Relaxed structures: K5PtAuO2

One point defect at a time was put into K5PtAuO2: K vacancy (14-fold site); H interstitial. The perfect cell has 36 atoms. Its lattice was held, and the atoms relaxed.

K5PtAuO2 (P4/mmm), relaxed in r2SCAN+D3(BJ):
{"group": "P4/mmm", "cell": {"a": 5.227, "c": 9.07}, "sites": [["Au", "1c", 0.5, 0.5, 0], ["K", "1a", 0, 0, 0], ["K", "4i", 0, 0.5, 0.2894], ["O", "2g", 0, 0, 0.2746], ["Pt", "1b", 0, 0, 0.5]]}

A neutral K vacancy (14-fold site) in K5PtAuO2 (P4/mmm), 36-atom cell, spin-polarized, relaxed in r2SCAN:
{"group": "I4/mmm", "cell": {"a": 10.557, "c": 18.242}, "sites": [["Au", "8h", 0.238, 0.238, 0.5], ["K", "2b", 0, 0, 0.5], ["K", "4c", 0, 0.5, 0], ["K", "16n", 0, 0.2469, 0.1342], ["K", "16n", 0, 0.2518, 0.353], ["O", "4e", 0, 0, 0.1439], ["O", "4e", 0, 0, 0.3614], ["O", "8g", 0, 0.5, 0.1377], ["Pt", "4d", 0, 0.5, 0.25], ["Pt", "4e", 0, 0, 0.2516]]}

A neutral K vacancy (14-fold site) in K5PtAuO2 (P4/mmm), 36-atom cell, spin-polarized, relaxed in PBEsol:
{"group": "I4/mmm", "cell": {"a": 10.534, "c": 18.076}, "sites": [["Au", "8h", 0.2371, 0.2371, 0.5], ["K", "2b", 0, 0, 0.5], ["K", "4c", 0, 0.5, 0], ["K", "16n", 0, 0.246, 0.1324], ["K", "16n", 0, 0.2511, 0.3537], ["O", "4e", 0, 0, 0.1432], ["O", "4e", 0, 0, 0.361], ["O", "8g", 0, 0.5, 0.1389], ["Pt", "4d", 0, 0.5, 0.25], ["Pt", "4e", 0, 0, 0.2512]]}

A neutral K vacancy (14-fold site) in K5PtAuO2 (P4/mmm), 36-atom cell, spin-polarized, relaxed in r2SCAN+D3(BJ):
{"group": "I4/mmm", "cell": {"a": 10.455, "c": 18.139}, "sites": [["Au", "8h", 0.238, 0.238, 0.5], ["K", "2b", 0, 0, 0.5], ["K", "4c", 0, 0.5, 0], ["K", "16n", 0, 0.2469, 0.1328], ["K", "16n", 0, 0.2515, 0.3527], ["O", "4e", 0, 0, 0.1421], ["O", "4e", 0, 0, 0.361], ["O", "8g", 0, 0.5, 0.1373], ["Pt", "4d", 0, 0.5, 0.25], ["Pt", "4e", 0, 0, 0.2504]]}

A neutral H interstitial in K5PtAuO2 (P4/mmm), 36-atom cell, spin-polarized, relaxed in r2SCAN:
{"group": "I4/mmm", "cell": {"a": 10.557, "c": 18.242}, "sites": [["Au", "4d", 0, 0.5, 0.25], ["Au", "4e", 0, 0, 0.2493], ["H", "2b", 0, 0, 0.5], ["K", "8f", 0.25, 0.25, 0.25], ["K", "16n", 0, 0.2296, 0.4023], ["K", "16n", 0, 0.2535, 0.1065], ["O", "16m", 0.2487, 0.2487, 0.1108], ["Pt", "8h", 0.245, 0.245, 0]]}

A neutral H interstitial in K5PtAuO2 (P4/mmm), 36-atom cell, spin-polarized, relaxed in PBEsol:
{"group": "I4/mmm", "cell": {"a": 10.534, "c": 18.076}, "sites": [["Au", "4d", 0, 0.5, 0.25], ["Au", "4e", 0, 0, 0.2495], ["H", "2b", 0, 0, 0.5], ["K", "8f", 0.25, 0.25, 0.25], ["K", "16n", 0, 0.2304, 0.4015], ["K", "16n", 0, 0.2548, 0.1073], ["O", "16m", 0.2486, 0.2486, 0.1103], ["Pt", "8h", 0.2451, 0.2451, 0]]}

A neutral H interstitial in K5PtAuO2 (P4/mmm), 36-atom cell, spin-polarized, relaxed in r2SCAN+D3(BJ):
{"group": "I4/mmm", "cell": {"a": 10.455, "c": 18.139}, "sites": [["Au", "4d", 0, 0.5, 0.25], ["Au", "4e", 0, 0, 0.2492], ["H", "2b", 0, 0, 0.5], ["K", "8f", 0.25, 0.25, 0.25], ["K", "16n", 0, 0.2297, 0.402], ["K", "16n", 0, 0.2538, 0.107], ["O", "16m", 0.2487, 0.2487, 0.1113], ["Pt", "8h", 0.2449, 0.2449, 0]]}
